Relaxed structures: BaSrCa8

One point defect at a time was put into BaSrCa8: Ca vacancy (next to 1 Ba, 9 Ca and 2 Sr); Ca interstitial; H interstitial. The perfect cell has 30 atoms. Its lattice was held, and the atoms relaxed.

A neutral Ca vacancy (next to 1 Ba, 9 Ca and 2 Sr) in BaSrCa8 (P4/m), 30-atom cell, relaxed in PBEsol:
29
Lattice="0 8.772 0 8.772 0 0 0 0 -16.8644" pbc="T T T"
Sr 4.431 4.361 -16.793
Ca 7.904 6.125 -16.828
Ca 2.645 7.886 -16.797
Ba 8.648 0.29 -14.054
Ca 3.604 1.709 -14.054
Ca 1.642 5.214 -14.054
Ca 5.227 7.024 -14.054
Sr 4.431 4.361 -11.315
Ca 7.904 6.125 -11.28
Ca 2.645 7.886 -11.31
Ca 6.069 0.804 -11.161
Ca 0.912 2.693 -11.178
Ca 1.752 5.205 -8.461
Ca 5.198 6.999 -8.451
Ca 3.576 1.738 -8.438
Ca 7.04 3.564 -8.416
Ba 0.013 8.766 -8.434
Ca 6.097 0.852 -5.621
Ca 0.884 2.671 -5.621
Sr 4.385 4.378 -5.621
Ca 7.911 6.092 -5.621
Ca 2.683 7.891 -5.621
Ca 3.576 1.738 -2.805
Ca 7.04 3.564 -2.827
Ca 1.752 5.205 -2.782
Ca 5.198 6.999 -2.791
Ba 0.013 8.766 -2.809
Ca 6.069 0.804 -0.081
Ca 0.912 2.693 -0.065

A neutral Ca interstitial in BaSrCa8 (P4/m), 30-atom cell, relaxed in PBEsol:
31
Lattice="0 8.772 0 8.772 0 0 0 0 -16.8644" pbc="T T T"
Ca 7.098 3.827 -14.194
Ba 8.711 8.582 -14.111
Ca 3.587 1.747 -13.934
Ca 1.871 5.125 -13.698
Ca 5.025 7.057 -13.727
Ca 6.127 0.882 -11.208
Ca 0.831 2.601 -11.215
Ca 7.891 6.077 -11.16
Sr 4.441 4.32 -11.088
Ca 2.627 7.907 -11.091
Ca 3.551 1.703 -8.432
Ca 7.066 3.516 -8.432
Ca 1.722 5.168 -8.432
Ca 5.223 7.027 -8.432
Ba 8.731 8.754 -8.432
Sr 4.441 4.32 -5.777
Ca 2.627 7.907 -5.773
Ca 6.127 0.882 -5.657
Ca 7.891 6.077 -5.705
Ca 0.831 2.601 -5.649
Ca 1.871 5.125 -3.166
Ca 5.025 7.057 -3.137
Ca 3.587 1.747 -2.93
Ba 8.711 8.582 -2.754
Ca 7.098 3.827 -2.67
Ca 6.1 1.348 0
Ca 0.938 2.295 0
Sr 3.999 4.289 0
Ca 0.583 5.67 0
Ca 6.453 6.718 0
Ca 3.082 8.097 0

A neutral H interstitial in BaSrCa8 (P4/m), 30-atom cell, relaxed in PBEsol:
{"group": "P4/m", "cell": {"a": 8.772, "c": 16.864}, "sites": [["Ba", "1b", 0, 0, 0.5], ["Ba", "2g", 0, 0, 0.1619], ["Ca", "4j", 0.0959, 0.7011, 0], ["Ca", "4k", 0.1982, 0.4063, 0.5], ["Ca", "8l", 0.099, 0.6957, 0.3332], ["Ca", "8l", 0.1981, 0.4079, 0.1667], ["H", "1a", 0, 0, 0], ["Sr", "1c", 0.5, 0.5, 0], ["Sr", "2h", 0.5, 0.5, 0.3337]]}
